Relaxed structures: Si5C3Ge2

In Si5C3Ge2, every Si atom was replaced by Sn or Pb. Each began in the structure of Si5C3Ge2, and the atoms and the lattice relaxed within its symmetry.

Si5C3Ge2 (P3m1), unstable to distortion according to a learned potential, relaxed in PBEsol (VASP):
{"group": "P3m1", "cell": {"a": 3.06, "c": 16.659}, "sites": [["C", "1a", 0, 0, 0.5493], ["C", "1b", "1/3", "2/3", 0.7015], ["C", "1c", "2/3", "1/3", 0.3985], ["Ge", "1a", 0, 0, 0.8858], ["Ge", "1b", "1/3", "2/3", 0.1661], ["Si", "1a", 0, 0, 0.4354], ["Si", "1a", 0, 0, 0.7387], ["Si", "1b", "1/3", "2/3", 0.0034], ["Si", "1b", "1/3", "2/3", 0.587], ["Si", "1c", "2/3", "1/3", 0.2843]]}

Sn5C3Ge2 (P3m1), unstable to distortion according to a learned potential, relaxed in PBEsol (VASP):
{"group": "P3m1", "cell": {"a": 3.545, "c": 18.555}, "sites": [["C", "1a", 0, 0, 0.5483], ["C", "1b", "1/3", "2/3", 0.7058], ["C", "1c", "2/3", "1/3", 0.3914], ["Ge", "1a", 0, 0, 0.8921], ["Ge", "1b", "1/3", "2/3", 0.174], ["Sn", "1a", 0, 0, 0.4311], ["Sn", "1a", 0, 0, 0.7467], ["Sn", "1b", "1/3", "2/3", 0.5883], ["Sn", "1b", "1/3", "2/3", 0.9987], ["Sn", "1c", "2/3", "1/3", 0.2737]]}

Pb5C3Ge2 (P3m1), unstable to distortion according to a learned potential, relaxed in PBEsol (VASP):
{"group": "P3m1", "cell": {"a": 3.691, "c": 19.215}, "sites": [["C", "1a", 0, 0, 0.5482], ["C", "1b", "1/3", "2/3", 0.7081], ["C", "1c", "2/3", "1/3", 0.3881], ["Ge", "1a", 0, 0, 0.8957], ["Ge", "1b", "1/3", "2/3", 0.1692], ["Pb", "1a", 0, 0, 0.4297], ["Pb", "1a", 0, 0, 0.7505], ["Pb", "1b", "1/3", "2/3", 0.0018], ["Pb", "1b", "1/3", "2/3", 0.5892], ["Pb", "1c", "2/3", "1/3", 0.2695]]}
